Crystal record: W3Al3C2N4 (Amm2)

This crystal was modelled from W3Mo3C2N4 (Amm2; itself made from WN by substitution) by replacing Mo by Al.

How was it computed?
VASP relaxed the cell in PBEsol, with PBE PAW potentials (C, N, Al, W_sv), a 520 eV cutoff, Gaussian smearing of 0.1 eV. A copy was also relaxed with the machine-learned potential MACE-MPA-0.

Computing times, on virtual CPUs of a shared server
Method | k-points | One run
PBEsol (VASP) | 11×6×11 | 2.9 min on 4 CPUs
MACE-MPA-0 | n/a | under 1 s on 1 CPU
One run is the wall time to compute the 12-atom cell from scratch, at fixed geometry with those k-points, plus any analysis of its bands, orbitals and charges, which differs between methods.

A machine-learned potential finds that this structure, once disturbed, distorts and gains at least 143 meV per atom. The density of states is a broadened average over interpolated bands, and can be 20% or more from the value at the Fermi level itself. The formation energy's elemental references include diamond-cubic C.

What does the calculation predict?
Property | Method and value
Formation energy (eV/atom) | PBEsol gives −0.226, MACE-MPA-0 gives −0.105
Volume per atom (Å³) | PBEsol gives 9.88, MACE-MPA-0 gives 10.10
Density of states within 0.4 eV of E_F (states/eV per atom) | PBEsol gives 0.25

It has no band gap in PBEsol, and the states at the Fermi level are mainly W d. Local-orbital PBEsol in the program SIESTA disagrees on the formation energy, giving −0.372 eV/atom.

What is known of its stability?
At 0 K, MACE-MPA-0 finds it unstable, with imaginary vibration at the zone centre (down to 147i cm⁻¹).

Where are the atoms?
The crystal is orthorhombic (Amm2). Its primitive cell in POSCAR format:
W3Al3C2N4
1.0
0 0 -2.8711
0 -5.501 0
-7.5045 0 1.4356
C N Al W
2 4 3 3
Direct
0.7754 0.7506 0.5508
0.7754 0.2494 0.5508
0.449 0.7462 0.8979
0.449 0.2538 0.8979
0.111 0.7531 0.222
0.111 0.2469 0.222
0.0014 0 0.0029
0.33 0.5 0.66
0.323 0 0.646
0.0036 0.5 0.0073
0.6684 0.5 0.3369
0.6695 0 0.339